Relaxed structures: LiMg2Pt

Biaxial strain was applied to LiMg2Pt in the (111) plane. Positive strain is tensile. The atoms and the rest of the lattice relaxed, so that the only stress is the imposed one.

LiMg2Pt (Fm-3m), -1% biaxial strain in the (111) plane, relaxed in PBE (VASP):
{"group": "R-3m", "cell": {"a": 4.497, "c": 11.181}, "sites": [["Li", "3b", 0, 0, 0.5], ["Mg", "6c", 0, 0, 0.25], ["Pt", "3a", 0, 0, 0]]}

LiMg2Pt (Fm-3m), +1% biaxial strain in the (111) plane, relaxed in PBE (VASP):
{"group": "R-3m", "cell": {"a": 4.588, "c": 11.081}, "sites": [["Li", "3b", 0, 0, 0.5], ["Mg", "6c", 0, 0, 0.25], ["Pt", "3a", 0, 0, 0]]}

LiMg2Pt (Fm-3m), +2% biaxial strain in the (111) plane, relaxed in PBE (VASP):
{"group": "R-3m", "cell": {"a": 4.633, "c": 11.038}, "sites": [["Li", "3b", 0, 0, 0.5], ["Mg", "6c", 0, 0, 0.2499], ["Pt", "3a", 0, 0, 0]]}

LiMg2Pt (Fm-3m), +2% biaxial strain in the (111) plane, other dimensions held, relaxed in PBE (VASP):
{"group": "R-3m", "cell": {"a": 4.633, "c": 11.127}, "sites": [["Li", "3b", 0, 0, 0.5], ["Mg", "6c", 0, 0, 0.2499], ["Pt", "3a", 0, 0, 0]]}
